Relaxed structures: SiGe2N4

One point defect at a time was put into SiGe2N4: Si vacancy; Ge vacancy (site 2 of 2). The perfect cell has 28 atoms. Its lattice was held, and the atoms relaxed.

A neutral Si vacancy in SiGe2N4 (P21/m), 28-atom cell, spin-polarized, relaxed in PBEsol (Quantum ESPRESSO):
27
Lattice="0 0 6.0473 3.9595 6.8171 0 -3.9916 6.8356 0" pbc="T T T"
N -1.475 6.571 0.637
N -1.161 2.203 0.75
N 2.566 4.817 0.758
Si 1.378 8.02 0.756
Ge -1.696 8.365 0.756
N 0.006 9.07 0.751
Ge 0.266 10.898 0.779
Ge -0.318 2.774 2.268
N -0.038 4.591 2.268
Ge 1.659 5.306 2.268
N 1.423 7.131 2.268
N -2.605 8.859 2.268
N 1.221 11.293 2.268
N -1.161 2.203 3.785
N 2.566 4.817 3.777
Si 1.378 8.02 3.78
Ge -1.696 8.365 3.78
N 0.006 9.07 3.784
Ge 0.266 10.898 3.756
N -1.475 6.571 3.898
Ge -0.292 2.748 5.291
N -0.04 4.575 5.291
Ge 1.667 5.283 5.291
Si -1.449 5.593 5.291
N 1.418 7.116 5.291
N -2.568 8.953 5.291
N 1.125 11.378 5.291

A neutral Ge vacancy (site 2 of 2) in SiGe2N4 (P21/m), 28-atom cell, spin-polarized, relaxed in PBEsol (Quantum ESPRESSO):
27
Lattice="0 0 6.0473 3.9595 6.8171 0 -3.9916 6.8356 0" pbc="T T T"
N -1.105 2.182 0.756
N 2.479 4.597 0.756
N -1.488 6.573 0.756
Si 1.447 8.012 0.756
Ge -1.691 8.442 0.756
N 0.041 9.004 0.756
Ge 1.667 5.248 2.244
Ge -0.296 2.791 2.269
N -0.069 4.606 2.27
Si -1.452 5.647 2.262
N 1.458 7.104 2.268
N -2.585 8.912 2.274
N 1.124 11.473 2.342
N -1.138 2.205 3.78
N 2.501 4.736 3.78
N -1.427 6.582 3.78
Si 1.423 8.006 3.78
Ge -1.694 8.411 3.78
N 0.032 9.051 3.78
Ge 0.213 10.889 3.78
N 1.124 11.473 5.217
Ge -0.296 2.791 5.29
N -0.069 4.606 5.29
Ge 1.667 5.248 5.316
Si -1.452 5.647 5.297
N 1.458 7.104 5.291
N -2.585 8.912 5.285
